Relaxed structures: Sn4Ge5Si7

One point defect at a time was put into Sn4Ge5Si7: Ge-on-Si antisite (site 3 of 7); Ge interstitial. The perfect cell has 32 atoms. Its lattice was held, and the atoms relaxed.

Sn4Ge5Si7 (Cm), relaxed in r2SCAN:
{"group": "Cm", "cell": {"a": 27.818, "b": 4.081, "c": 7.09, "beta": 104.64}, "sites": [["Ge", "2a", 0.0534, 0.5, 0.5574], ["Ge", "2a", 0.0809, 0, 0.4077], ["Ge", "2a", 0.1725, 0, 0.4889], ["Ge", "2a", 0.2015, 0, 0.1908], ["Ge", "2a", 0.416, 0, 0.0869], ["Si", "2a", 0.0513, 0, 0.0487], ["Si", "2a", 0.0798, 0.5, 0.9199], ["Si", "2a", 0.1686, 0.5, 0.0143], ["Si", "2a", 0.2916, 0, 0.2717], ["Si", "2a", 0.2993, 0.5, 0.8182], ["Si", "2a", 0.3259, 0, 0.9964], ["Si", "2a", 0.421, 0.5, 0.5875], ["Sn", "2a", 0.2037, 0.5, 0.7104], ["Sn", "2a", 0.3248, 0.5, 0.4886], ["Sn", "2a", 0.4542, 0.5, 0.9547], ["Sn", "2a", 0.4557, 0, 0.4577]]}

Sn4Ge5Si7 (Cm), relaxed in PBEsol:
{"group": "Cm", "cell": {"a": 27.736, "b": 4.072, "c": 7.076, "beta": 104.68}, "sites": [["Ge", "2a", 0.0539, 0.5, 0.5583], ["Ge", "2a", 0.0808, 0, 0.4073], ["Ge", "2a", 0.1726, 0, 0.4887], ["Ge", "2a", 0.2015, 0, 0.1901], ["Ge", "2a", 0.4161, 0, 0.0873], ["Si", "2a", 0.0514, 0, 0.0485], ["Si", "2a", 0.0796, 0.5, 0.9202], ["Si", "2a", 0.1684, 0.5, 0.0147], ["Si", "2a", 0.2916, 0, 0.2708], ["Si", "2a", 0.2993, 0.5, 0.8184], ["Si", "2a", 0.3259, 0, 0.996], ["Si", "2a", 0.4208, 0.5, 0.5872], ["Sn", "2a", 0.2036, 0.5, 0.7113], ["Sn", "2a", 0.3246, 0.5, 0.4883], ["Sn", "2a", 0.4544, 0.5, 0.9545], ["Sn", "2a", 0.4561, 0, 0.4585]]}

A neutral Ge-on-Si antisite (site 3 of 7) in Sn4Ge5Si7 (Cm), 32-atom cell, relaxed in r2SCAN:
32
Lattice="0 -8.1614 0 1.8141 -4.0807 -6.8541 12.1098 -2.0403 6.8418" pbc="T T T"
Si 3.602 -10.202 -5.213
Si 3.597 -6.121 -5.214
Ge 2.313 -10.199 -3.086
Ge 2.312 -6.124 -3.086
Si 9.7 -12.242 -2.371
Si 9.699 -8.162 -2.371
Sn 6.224 -10.203 -2.082
Sn 6.22 -6.12 -2.087
Ge 2.713 -8.162 -1.684
Ge 2.7 -4.081 -1.687
Si 8.733 -10.202 -1.513
Si 8.728 -6.12 -1.52
Ge 5.074 -8.161 -0.988
Ge 5.064 -4.081 -0.99
Sn 12.733 -10.202 -0.328
Sn 12.748 -6.121 -0.349
Si 1.336 -8.161 0.365
Si 1.33 -4.081 0.367
Sn 8.753 -10.202 1.096
Sn 8.719 -6.121 1.085
Ge 5.223 -8.164 1.453
Ge 5.222 -4.078 1.451
Si 11.262 -10.202 1.732
Ge 11.256 -6.121 1.732
Si 7.549 -8.166 2.13
Si 7.548 -4.076 2.128
Si 4.108 -6.121 2.209
Si 4.101 -2.04 2.206
Sn 11.875 -8.181 3.113
Sn 11.876 -4.061 3.113
Ge 10.233 -8.16 5.097
Ge 10.232 -4.082 5.097

A neutral Ge-on-Si antisite (site 3 of 7) in Sn4Ge5Si7 (Cm), 32-atom cell, relaxed in PBEsol:
32
Lattice="0 -8.1441 0 1.809 -4.072 -6.8407 12.071 -2.036 6.8271" pbc="T T T"
Si 3.587 -10.18 -5.209
Si 3.581 -6.108 -5.211
Ge 2.319 -10.177 -3.08
Ge 2.318 -6.111 -3.08
Si 9.668 -12.216 -2.364
Si 9.666 -8.145 -2.365
Sn 6.204 -10.182 -2.086
Sn 6.2 -6.106 -2.092
Ge 2.703 -8.144 -1.679
Ge 2.688 -4.072 -1.683
Si 8.707 -10.181 -1.511
Si 8.702 -6.107 -1.52
Ge 5.063 -8.144 -0.983
Ge 5.051 -4.072 -0.985
Sn 12.698 -10.181 -0.324
Sn 12.713 -6.108 -0.346
Si 1.335 -8.143 0.365
Si 1.328 -4.073 0.368
Sn 8.717 -10.18 1.092
Sn 8.681 -6.108 1.079
Ge 5.204 -8.147 1.455
Ge 5.202 -4.069 1.452
Si 11.22 -10.18 1.727
Ge 11.213 -6.108 1.727
Si 7.521 -8.149 2.131
Si 7.52 -4.067 2.129
Si 4.091 -6.108 2.199
Si 4.082 -2.036 2.195
Sn 11.849 -8.165 3.107
Sn 11.849 -4.051 3.108
Ge 10.2 -8.142 5.084
Ge 10.199 -4.074 5.084

A neutral Ge interstitial in Sn4Ge5Si7 (Cm), 32-atom cell, relaxed in r2SCAN:
33
Lattice="0 -8.1614 0 1.8141 -4.0807 -6.8541 12.1098 -2.0403 6.8418" pbc="T T T"
Si 3.619 -10.21 -5.226
Si 3.587 -6.112 -5.212
Ge 2.417 -10.201 -3.073
Ge 2.336 -6.12 -3.071
Si 9.644 -12.242 -2.379
Si 9.686 -8.163 -2.292
Sn 6.213 -10.202 -2.094
Sn 6.218 -6.122 -2.088
Ge 2.719 -8.157 -1.673
Ge 2.717 -4.083 -1.676
Si 8.723 -10.227 -1.491
Si 8.727 -6.096 -1.491
Ge 5.076 -8.161 -0.984
Ge 5.072 -4.082 -0.988
Sn 12.776 -10.223 -0.371
Sn 12.766 -6.097 -0.375
Ge 10.54 -8.164 0.26
Si 1.355 -8.164 0.374
Si 1.369 -4.077 0.383
Sn 8.652 -10.302 1.138
Sn 8.644 -6.024 1.138
Ge 5.125 -4.075 1.445
Ge 5.214 -8.167 1.451
Si 11.211 -10.174 1.706
Si 11.206 -6.147 1.705
Si 7.541 -8.166 2.126
Si 4.097 -6.136 2.196
Si 7.383 -4.079 2.238
Si 4.075 -2.024 2.205
Sn 12.034 -4.081 2.991
Sn 11.884 -8.16 3.167
Ge 10.282 -4.082 4.944
Ge 10.157 -8.158 5.085

A neutral Ge interstitial in Sn4Ge5Si7 (Cm), 32-atom cell, relaxed in PBEsol:
33
Lattice="0 -8.1441 0 1.809 -4.072 -6.8407 12.071 -2.036 6.8271" pbc="T T T"
Si 3.602 -10.19 -5.22
Si 3.571 -6.097 -5.205
Ge 2.444 -10.181 -3.051
Ge 2.33 -6.106 -3.069
Si 9.608 -12.213 -2.377
Si 9.659 -8.147 -2.304
Sn 6.195 -10.174 -2.097
Sn 6.211 -6.118 -2.091
Ge 2.7 -8.131 -1.659
Ge 2.708 -4.084 -1.664
Si 8.704 -10.199 -1.49
Si 8.718 -6.09 -1.49
Ge 5.059 -8.142 -0.978
Ge 5.071 -4.078 -0.992
Sn 12.739 -10.19 -0.367
Sn 12.717 -6.094 -0.375
Ge 10.491 -8.147 0.25
Si 1.342 -8.147 0.382
Si 1.37 -4.068 0.392
Sn 8.616 -10.291 1.134
Sn 8.605 -6.003 1.133
Ge 5.084 -4.065 1.437
Ge 5.201 -8.15 1.453
Si 11.17 -10.162 1.71
Si 11.16 -6.124 1.712
Si 7.526 -8.149 2.119
Si 4.082 -6.129 2.186
Si 7.336 -4.071 2.235
Si 4.057 -2.014 2.198
Sn 12.036 -4.072 2.974
Sn 11.839 -8.142 3.165
Ge 10.263 -4.075 4.907
Ge 10.115 -8.136 5.086
